Relaxed structures: Mn3IrRhSe8

In Mn3IrRhSe8 at 4 GPa, every Se atom was replaced by S or Te. Each began in the structure of Mn3IrRhSe8, and the atoms and the lattice relaxed at 4 GPa within its symmetry.

Mn3IrRhSe8 (Cm), at 4 GPa, spin-polarized, not the ground state, relaxed in r2SCAN (doubtful):
{"group": "Cm", "cell": {"a": 12.39, "b": 7.237, "c": 6.175, "beta": 109.15}, "sites": [["Ir", "2a", 0.2466, 0.5, 0.4983], ["Mn", "2a", 0.4998, 0.5, 0.9967], ["Mn", "4b", 0.4998, 0.2461, 0.5003], ["Rh", "2a", 0.2528, 0, 0.5003], ["Se", "2a", 0.1208, 0.5, 0.7394], ["Se", "2a", 0.1217, 0, 0.7329], ["Se", "2a", 0.3784, 0.5, 0.2667], ["Se", "2a", 0.3796, 0, 0.261], ["Se", "4b", 0.1308, 0.2447, 0.2676], ["Se", "4b", 0.3696, 0.2547, 0.7344]]}

Mn3IrRhSe8 (Cm), at 4 GPa, spin-polarized, not the ground state, relaxed in HSEsol (doubtful):
{"group": "Cm", "cell": {"a": 12.295, "b": 7.225, "c": 6.082, "beta": 109.47}, "sites": [["Ir", "2a", 0.2464, 0.5, 0.4986], ["Mn", "2a", 0.4998, 0.5, 0.9969], ["Mn", "4b", 0.4998, 0.2464, 0.5], ["Rh", "2a", 0.2532, 0, 0.501], ["Se", "2a", 0.1221, 0.5, 0.7421], ["Se", "2a", 0.1238, 0, 0.7332], ["Se", "2a", 0.3765, 0.5, 0.2658], ["Se", "2a", 0.3775, 0, 0.2585], ["Se", "4b", 0.1327, 0.2442, 0.2675], ["Se", "4b", 0.3678, 0.254, 0.7344]]}

Mn3IrRhSe8 (Cm), at 4 GPa, spin-polarized, not the ground state, relaxed in HSE06 (doubtful):
{"group": "Cm", "cell": {"a": 12.439, "b": 7.287, "c": 6.205, "beta": 109.65}, "sites": [["Ir", "2a", 0.2471, 0.5, 0.4954], ["Mn", "2a", 0.0001, 0, 0.9973], ["Mn", "4b", 0.4997, 0.2473, 0.4999], ["Rh", "2a", 0.2525, 0, 0.5044], ["Se", "2a", 0.123, 0, 0.7328], ["Se", "2a", 0.1235, 0.5, 0.7348], ["Se", "2a", 0.3762, 0, 0.2654], ["Se", "2a", 0.3769, 0.5, 0.266], ["Se", "4b", 0.1325, 0.2433, 0.2721], ["Se", "4b", 0.3682, 0.2556, 0.73]]}

Mn3IrRhS8 (Cm), at 4 GPa, spin-polarized, relaxed in PBEsol:
{"group": "Cm", "cell": {"a": 11.519, "b": 6.764, "c": 5.686, "beta": 106.76}, "sites": [["Ir", "2a", 0.2357, 0.5, 0.4977], ["Mn", "2a", 0.498, 0.5, 0.9954], ["Mn", "4b", 0.0019, 0.2587, 0.5019], ["Rh", "2a", 0.2613, 0, 0.4972], ["S", "2a", 0.1079, 0.5, 0.7547], ["S", "2a", 0.1187, 0, 0.7239], ["S", "2a", 0.3833, 0.5, 0.2825], ["S", "2a", 0.3934, 0, 0.2511], ["S", "4b", 0.1319, 0.236, 0.262], ["S", "4b", 0.3671, 0.2632, 0.7349]]}

Mn3IrRhS8 (Cm), at 4 GPa, spin-polarized, relaxed in r2SCAN:
{"group": "Cm", "cell": {"a": 11.808, "b": 6.877, "c": 5.993, "beta": 109.26}, "sites": [["Ir", "2a", 0.247, 0.5, 0.4912], ["Mn", "2a", 0.0005, 0, 0.998], ["Mn", "4b", 0.4997, 0.2455, 0.5002], ["Rh", "2a", 0.2521, 0, 0.5068], ["S", "2a", 0.1185, 0, 0.7284], ["S", "2a", 0.1203, 0.5, 0.7277], ["S", "2a", 0.3801, 0, 0.2718], ["S", "2a", 0.3815, 0.5, 0.2712], ["S", "4b", 0.1287, 0.2432, 0.2758], ["S", "4b", 0.3716, 0.2567, 0.7264]]}

Mn3IrRhS8 (Cm), at 4 GPa, spin-polarized, relaxed in HSEsol:
{"group": "Cm", "cell": {"a": 11.716, "b": 6.824, "c": 5.989, "beta": 109.25}, "sites": [["Ir", "2a", 0.2473, 0.5, 0.4905], ["Mn", "2a", 0.0004, 0, 0.9982], ["Mn", "4b", 0.4996, 0.2466, 0.5001], ["Rh", "2a", 0.2521, 0, 0.5082], ["S", "2a", 0.1188, 0, 0.7257], ["S", "2a", 0.1204, 0.5, 0.7245], ["S", "2a", 0.3793, 0, 0.2751], ["S", "2a", 0.3814, 0.5, 0.2733], ["S", "4b", 0.1294, 0.2423, 0.2793], ["S", "4b", 0.3711, 0.2564, 0.7228]]}

Mn3IrRhS8 (Cm), at 4 GPa, spin-polarized, relaxed in HSE06:
{"group": "Cm", "cell": {"a": 11.819, "b": 6.879, "c": 6.093, "beta": 109.24}, "sites": [["Ir", "2a", 0.2475, 0.5, 0.4893], ["Mn", "2a", 0.0005, 0, 0.9983], ["Mn", "4b", 0.4996, 0.2474, 0.5], ["Rh", "2a", 0.252, 0, 0.5095], ["S", "2a", 0.1184, 0, 0.7249], ["S", "2a", 0.1207, 0.5, 0.7194], ["S", "2a", 0.379, 0, 0.2799], ["S", "2a", 0.3816, 0.5, 0.2743], ["S", "4b", 0.1297, 0.2415, 0.2824], ["S", "4b", 0.3708, 0.2577, 0.7198]]}

Mn3IrRhTe8 (Cm), at 4 GPa, spin-polarized, relaxed in PBEsol:
{"group": "Cm", "cell": {"a": 12.067, "b": 7.409, "c": 6.313, "beta": 104.2}, "sites": [["Ir", "2a", 0.292, 0, 0.4829], ["Mn", "2a", 0.0021, 0, 0.0038], ["Mn", "4b", 0.4988, 0.2119, 0.4989], ["Rh", "2a", 0.2082, 0.5, 0.5215], ["Te", "2a", 0.0956, 0.5, 0.8121], ["Te", "2a", 0.1153, 0, 0.6945], ["Te", "2a", 0.3834, 0.5, 0.2994], ["Te", "2a", 0.4035, 0, 0.1851], ["Te", "4b", 0.1433, 0.2293, 0.2483], ["Te", "4b", 0.3578, 0.2741, 0.7532]]}

Mn3IrRhTe8 (Cm), at 4 GPa, spin-polarized, relaxed in r2SCAN (doubtful):
{"group": "Cm", "cell": {"a": 13.327, "b": 7.76, "c": 6.423, "beta": 108.44}, "sites": [["Ir", "2a", 0.2416, 0.5, 0.5088], ["Mn", "2a", 0.4997, 0.5, 0.9964], ["Mn", "4b", 0.4999, 0.2459, 0.5004], ["Rh", "2a", 0.2579, 0, 0.4901], ["Te", "2a", 0.1187, 0.5, 0.7606], ["Te", "2a", 0.1273, 0, 0.7319], ["Te", "2a", 0.3727, 0.5, 0.2668], ["Te", "2a", 0.3821, 0, 0.2415], ["Te", "4b", 0.1359, 0.2442, 0.259], ["Te", "4b", 0.3642, 0.2555, 0.7426]]}

Mn3IrRhTe8 (Cm), at 4 GPa, spin-polarized, relaxed in HSEsol (doubtful):
{"group": "Cm", "cell": {"a": 13.223, "b": 7.693, "c": 6.25, "beta": 107.66}, "sites": [["Ir", "2a", 0.2376, 0.5, 0.5146], ["Mn", "2a", 0.4997, 0.5, 0.997], ["Mn", "4b", 0.5, 0.2459, 0.4997], ["Rh", "2a", 0.262, 0, 0.4863], ["Te", "2a", 0.1151, 0.5, 0.7721], ["Te", "2a", 0.1309, 0, 0.7292], ["Te", "2a", 0.3688, 0.5, 0.2685], ["Te", "2a", 0.3844, 0, 0.2302], ["Te", "4b", 0.142, 0.2427, 0.2527], ["Te", "4b", 0.3588, 0.2561, 0.7487]]}

Mn3IrRhTe8 (Cm), at 4 GPa, spin-polarized, relaxed in HSE06 (doubtful):
{"group": "Cm", "cell": {"a": 13.378, "b": 7.772, "c": 6.357, "beta": 108.17}, "sites": [["Ir", "2a", 0.2398, 0.5, 0.5113], ["Mn", "2a", 0.4998, 0.5, 0.9969], ["Mn", "4b", 0.4998, 0.2467, 0.4998], ["Rh", "2a", 0.26, 0, 0.4893], ["Te", "2a", 0.1186, 0.5, 0.7657], ["Te", "2a", 0.1306, 0, 0.7315], ["Te", "2a", 0.369, 0.5, 0.2659], ["Te", "2a", 0.3813, 0, 0.2361], ["Te", "4b", 0.1409, 0.2431, 0.2566], ["Te", "4b", 0.3597, 0.2561, 0.7454]]}
